Relaxed structures: InSe

In a sheet of InSe, every Se atom was replaced by S or Te. Each began in the structure of InSe, and the atoms and the in-plane lattice relaxed within its symmetry.

A sheet of InS, held on the lattice of InSe, relaxed in PBEsol (GPAW):
4
Lattice="3.984 0 0 -1.992 3.4502 0 0 0 18.3661" pbc="T T F"
S 1.992 1.15 6.69
In 0 2.3 7.794
In 0 2.3 10.572
S 1.992 1.15 11.676
